Relaxed structures: NiCu7

Hydrostatic pressure was applied to NiCu7. The atoms and the lattice relaxed at each pressure.

NiCu7 (Cmmm), at 4 GPa, relaxed in PBE (GPAW):
{"group": "Cmmm", "cell": {"a": 5.095, "b": 7.136, "c": 5.095}, "sites": [["Cu", "2a", 0, 0, 0], ["Cu", "2b", 0, 0.5, 0], ["Cu", "2d", 0, 0, 0.5], ["Cu", "8m", 0.25, 0.25, 0.2519], ["Ni", "2c", 0, 0.5, 0.5]]}

NiCu7 (Cmmm), at 8 GPa, relaxed in PBE (GPAW):
{"group": "Cmmm", "cell": {"a": 5.056, "b": 7.082, "c": 5.056}, "sites": [["Cu", "2a", 0, 0, 0], ["Cu", "2b", 0, 0.5, 0], ["Cu", "2d", 0, 0, 0.5], ["Cu", "8m", 0.25, 0.25, 0.2518], ["Ni", "2c", 0, 0.5, 0.5]]}

NiCu7 (Cmmm), at 12 GPa, relaxed in PBE (GPAW):
{"group": "Cmmm", "cell": {"a": 5.022, "b": 7.034, "c": 5.021}, "sites": [["Cu", "2a", 0, 0, 0], ["Cu", "2b", 0, 0.5, 0], ["Cu", "2d", 0, 0, 0.5], ["Cu", "8m", 0.25, 0.25, 0.2517], ["Ni", "2c", 0, 0.5, 0.5]]}

NiCu7 (Cmmm), at 16 GPa, relaxed in PBE (GPAW):
{"group": "Cmmm", "cell": {"a": 4.99, "b": 6.991, "c": 4.989}, "sites": [["Cu", "2a", 0, 0, 0], ["Cu", "2b", 0, 0.5, 0], ["Cu", "2d", 0, 0, 0.5], ["Cu", "8m", 0.25, 0.25, 0.2515], ["Ni", "2c", 0, 0.5, 0.5]]}
